Crystal record: NbSi3CGe3 (R3m)

NbSi3CGe3 was built from SnSi3CGe3 (R3m; itself made from SiGe by substitution) by replacing Sn by Nb.

The geometry is from r2SCAN (VASP, 520 eV cutoff) under symmetry constraints. Values from PBE (GPAW) and the machine-learned potential PET-OMat-S follow a separate relaxation.

Computing times, on virtual CPUs of a shared server
Method | k-points | One run
r2SCAN (VASP) | 7×7×7 | not given
r2SCAN (GPAW) | 7×7×7 | 2.1 min on 4 CPUs
PBE (GPAW) | 7×7×7 | 2.4 min on 2 CPUs
PET-OMat-S | n/a | under 1 s on 1 CPU
One run is the wall time to compute the 8-atom cell from scratch, at fixed geometry with those k-points, plus any analysis of its bands, orbitals and charges, which differs between methods.

The density of states is a broadened average over interpolated bands, and can be 20% or more from the value at the Fermi level itself. The formation energy's elemental references include diamond-cubic C.

The crystal is trigonal (R3m). Its primitive cell in POSCAR format:
NbSi3CGe3
1.0
-3.5562 -2.0532 -3.3505
0 4.1063 -3.3505
3.5562 -2.0532 -3.3505
C Si Ge Nb
1 3 3 1
Direct
0.2762 0.2762 0.2762
0.4738 0.4738 0.0332
0.4738 0.0332 0.4738
0.0332 0.4738 0.4738
0.7403 0.7403 0.2072
0.7403 0.2072 0.7403
0.2072 0.7403 0.7403
0.0553 0.0553 0.0553

Formation energy (eV/atom): r2SCAN gives 0.325, PBE gives 0.334, PET-OMat-S gives 0.327
Volume per atom (Å³): r2SCAN gives 18.35, PBE gives 18.72, PET-OMat-S gives 18.67
Bulk modulus (GPa): PET-OMat-S gives 79
Density of states at E_F (states/eV per atom): r2SCAN gives 0.50, PBE gives 0.50

It has no band gap in r2SCAN, and the states at the Fermi level are mainly Nb d. The tight-binding model GFN1-xTB disagrees on the density of states at E_F, giving 1.63 states/eV per atom.

At 0 K, PET-OMat-S finds it unstable, with imaginary vibration in a supercell of 64 atoms (down to 28i cm⁻¹). In r2SCAN it is unstable against its elements.